Tetragonal GaSb4P2As3 from first principles

GaSb4P2As3 was derived from GaAl4P2As3 (I-4m2; itself made from AlAs by substitution) by replacing Al by Sb.

Our DFT code relaxed the cell in r2SCAN, with our DFT code's soft PAW datasets, plane waves to 500 eV, Gaussian smearing of 0.1 eV. A copy was also relaxed with PBEsol (our DFT code).

Computing times, on virtual CPUs of a shared AMD EPYC server
Method | k-points | One run
r2SCAN (our DFT code) | 8×8×8 | 3.2 min on 1 CPU
r2SCAN (VASP) | 8×8×8 | not given
PBEsol (our DFT code) | 8×8×8 | 2.2 min on 1 CPU
r2SCAN+rVV10 (VASP) | 8×8×8 | not given
SCAN+rVV10 (VASP) | 8×8×8 | not given
HSE06 (VASP) | 4×4×4 | not given
One run is the wall time to compute the 10-atom cell from scratch, at fixed geometry with those k-points, plus any analysis of its bands, orbitals and charges, which differs between methods.

The cell's proportions changed by 32% as it relaxed. A machine-learned potential finds that this structure, once disturbed, distorts and gains at least 188 meV per atom. The formation energy's elemental references include orthorhombic P. The density of states is a broadened average over interpolated bands, and can be 20% or more from the value at the Fermi level itself.

{"space_group": "I-4m2 (No. 119)", "abc_angstrom": [3.923, 3.923, 36.243], "angles": [90, 90, 90], "sites": [["Sb", "4e", 0, 0, 0.3034], ["Sb", "4e", 0, 0, 0.0857], ["P", "4f", 0.5, 0, 0.037], ["Ga", "2b", 0, 0, 0.5], ["As", "4f", 0, 0.5, 0.1441], ["As", "2d", 0.5, 0, 0.25]]}

At 0 K, r2SCAN finds it unstable, with imaginary vibration at the zone centre (down to 38i cm⁻¹). In r2SCAN it is unstable against its elements.

Property | r2SCAN | PBEsol
Formation energy (eV/atom) | 0.201 | 0.215
Volume per atom (Å³) | 27.88 | 27.15
Density of states at E_F (states/eV per atom) | 0.32 | 0.34
Highest phonon at Γ (cm⁻¹) | 328 | 332

It has no band gap in r2SCAN. The machine-learned potential PET-MAD-S 1.6 has no result, as it relaxes the crystal to another structure.